Relaxed structures: ScZnInO4

Films of ScZnInO4 with (11-20) faces were cut to different thicknesses. Each has the bulk's composition, and bare surfaces. The in-plane lattice was held at the bulk's, and all atoms relaxed.

ScZnInO4 (R3m), relaxed in PBE (Quantum ESPRESSO):
{"group": "R3m", "cell": {"a": 3.429, "c": 26.794}, "sites": [["In", "3a", 0, 0, 0.0008], ["O", "3a", 0, 0, 0.1207], ["O", "3a", 0, 0, 0.2959], ["O", "3a", 0, 0, 0.7076], ["O", "3a", 0, 0, 0.8669], ["Sc", "3a", 0, 0, 0.7867], ["Zn", "3a", 0, 0, 0.2215]]}
